Crystal record: Ag5In3 (P-3m1)

The starting structure is that of Ag (P6_3/mmc), with 3/8 of the Ag replaced by In in one ordered arrangement.

Method
We optimised the atoms and lattice with plane-wave PBE, keeping the symmetry. For comparison we relaxed it with the machine-learned potential PET-OMat-S.

Computing times, on virtual CPUs of a shared Intel Xeon (Granite Rapids) server
Method | k-points | One run
PBE | 15×15×2 | 87 s on 1 CPU
PET-OMat-S | n/a | under 1 s on 1 CPU
One run is the wall time to compute the 8-atom cell from scratch, at fixed geometry with those k-points, plus any analysis of its bands, orbitals and charges, which differs between methods.

The density of states is a broadened average over interpolated bands, and can be 20% or more from the value at the Fermi level itself. PBE: This metal's shear constants change too much with the k-mesh or smearing to give.

Structure
The crystal is trigonal, P-3m1 (No. 164), with a = 3.117 Å, c = 20.095 Å. Its sites are Ag 2c (0, 0, 0.2266), 1a (0, 0, 0), 2d (2/3, 1/3, 0.1129); In 1b (0, 0, 1/2), 2d (1/3, 2/3, 0.3505).

Properties
Property | Method and value
Formation energy (eV/atom) | PBE gives 0.060, PET-OMat-S gives 0.041
Volume per atom (Å³) | PBE gives 21.14, PET-OMat-S gives 21.18
Bulk modulus (GPa) | PET-OMat-S gives 57
Density of states at E_F (states/eV per atom) | PBE gives 0.35
Highest phonon at Γ (cm⁻¹) | PBE gives 155, PET-OMat-S gives 153

It has no band gap in PBE.

Stability
At 0 K, PBE finds a vibration that is very soft or unstable. In PBE it is unstable against its elements.